Ag2InGaO4 (C2/m)

Ag2InGaO4 was modelled from Cu2InAlO4 (C2/m; itself made from CuInO2 by substitution) by replacing Al by Ga, then replacing Cu by Ag.

Method
We optimised the atoms and lattice with plane-wave r2SCAN in our DFT code, keeping the symmetry. We then ran the hybrid HSEsol (our DFT code) on the result. For comparison we relaxed it with PBEsol (our DFT code) and the machine-learned potential MACE-MPA-0.

Computing times, on virtual CPUs of a shared Intel Xeon (Granite Rapids) server
Method | k-points | One run
r2SCAN (our DFT code) | 12×7×12 | 4.1 min on 2 CPUs
r2SCAN (VASP) | 12×7×12 | not given
PBEsol (our DFT code) | 12×7×12 | 6.4 min on 1 CPU
r2SCAN+D3(BJ)-ATM (our DFT code) | 12×7×12 | 2.1 min on 2 CPUs
HSEsol (our DFT code) | 7×4×7 | 1.9 min on 6 CPUs
MACE-MPA-0 | n/a | under 1 s on 1 CPU
One run is the wall time to compute the 8-atom cell from scratch, at fixed geometry with those k-points, plus any analysis of its bands, orbitals and charges, which differs between methods.

Structure
{"space_group": "C2/m (No. 12)", "abc_angstrom": [12.628, 3.126, 5.451], "angles": [90, 97.69, 90], "sites": [["O", "4i", 0.0817, 0, 0.1744], ["O", "4i", 0.416, 0, 0.2836], ["Ga", "2b", 0, 0.5, 0], ["Ag", "4i", 0.2485, 0, 0.2375], ["In", "2c", 0, 0, 0.5]]}

In has 6 O at 2.15 to 2.17 Å; Ga has 6 O at 1.99 to 2.04 Å.

Properties
Band gap (eV): r2SCAN gives 0.85, HSEsol gives 1.68, PBEsol gives 0.39
Formation energy (eV/atom): r2SCAN gives −1.305, PBEsol gives −1.159, MACE-MPA-0 gives −1.256
Volume per atom (Å³): r2SCAN gives 13.33, PBEsol gives 13.24, MACE-MPA-0 gives 13.98
Bulk modulus (GPa): MACE-MPA-0 gives 112
Harmonic-mean electron mass (m_e): r2SCAN gives 0.318, PBEsol gives 0.302

In r2SCAN the gap is indirect; the valence edge is mainly Ag d and O p.

Stability
At 0 K, MACE-MPA-0 finds no imaginary vibration in a supercell of 16 atoms.